Relaxed structures: TlInBi2F8

A uniaxial stress strained TlInBi2F8 along [100]. Positive strain is tensile. Indices refer to the conventional cell of the ordered crystal (Cm). On the tetragonal axes of the simpler crystal in which In and Tl aren't told apart, [100] is of the type <110>. The atoms and the rest of the lattice relaxed, so that the only stress is the imposed one.

TlInBi2F8 (Cm), -0.5% uniaxial strain along [100], relaxed in PBE (VASP):
{"group": "Cm", "cell": {"a": 8.018, "b": 8.111, "c": 8.233, "beta": 90.16}, "sites": [["Bi", "2a", 0.4995, 0.5, 0.3902], ["Bi", "2a", 0.5, 0, 0.6092], ["F", "2a", 0.184, 0, 0.1951], ["F", "2a", 0.2125, 0, 0.6008], ["F", "2a", 0.2869, 0.5, 0.6013], ["F", "2a", 0.3153, 0.5, 0.1932], ["F", "4b", 0.0004, 0.2849, 0.3952], ["F", "4b", 0.0005, 0.3213, 0.8043], ["In", "2a", 0.4999, 0, 0.1251], ["Tl", "2a", 0.0002, 0, 0.886]]}

TlInBi2F8 (Cm), +0.5% uniaxial strain along [100], relaxed in PBE (VASP):
{"group": "Cm", "cell": {"a": 8.098, "b": 8.133, "c": 8.163, "beta": 90.16}, "sites": [["Bi", "2a", 0.4995, 0.5, 0.3907], ["Bi", "2a", 0.4999, 0, 0.609], ["F", "2a", 0.182, 0, 0.1939], ["F", "2a", 0.215, 0, 0.5993], ["F", "2a", 0.2842, 0.5, 0.5999], ["F", "2a", 0.3172, 0.5, 0.1919], ["F", "4b", 0.0004, 0.284, 0.3957], ["F", "4b", 0.0005, 0.3222, 0.8068], ["In", "2a", 0.0001, 0.5, 0.1241], ["Tl", "2a", 0.0003, 0, 0.8862]]}

TlInBi2F8 (Cm), +1% uniaxial strain along [100], relaxed in PBE (VASP):
{"group": "Cm", "cell": {"a": 8.139, "b": 8.151, "c": 8.118, "beta": 90.19}, "sites": [["Bi", "2a", 0.4995, 0.5, 0.3907], ["Bi", "2a", 0.4999, 0, 0.6088], ["F", "2a", 0.1807, 0, 0.1927], ["F", "2a", 0.2162, 0, 0.5984], ["F", "2a", 0.2828, 0.5, 0.5991], ["F", "2a", 0.3181, 0.5, 0.1905], ["F", "4b", 0.0005, 0.2832, 0.397], ["F", "4b", 0.0006, 0.3232, 0.809], ["In", "2a", 0.0004, 0.5, 0.1217], ["Tl", "2a", 0.0002, 0, 0.886]]}

TlInBi2F8 (Cm), +1% uniaxial strain along [100], other dimensions held, relaxed in PBE (VASP):
{"group": "Cm", "cell": {"a": 8.139, "b": 8.123, "c": 8.196, "beta": 90.15}, "sites": [["Bi", "2a", 0.4996, 0.5, 0.3911], ["Bi", "2a", 0.5, 0, 0.6094], ["F", "2a", 0.1809, 0, 0.1952], ["F", "2a", 0.216, 0, 0.5981], ["F", "2a", 0.2831, 0.5, 0.5988], ["F", "2a", 0.3182, 0.5, 0.1933], ["F", "4b", 0.0004, 0.2846, 0.3946], ["F", "4b", 0.0004, 0.3216, 0.8055], ["In", "2a", 0.0003, 0.5, 0.1279], ["Tl", "2a", 0.0002, 0, 0.8861]]}
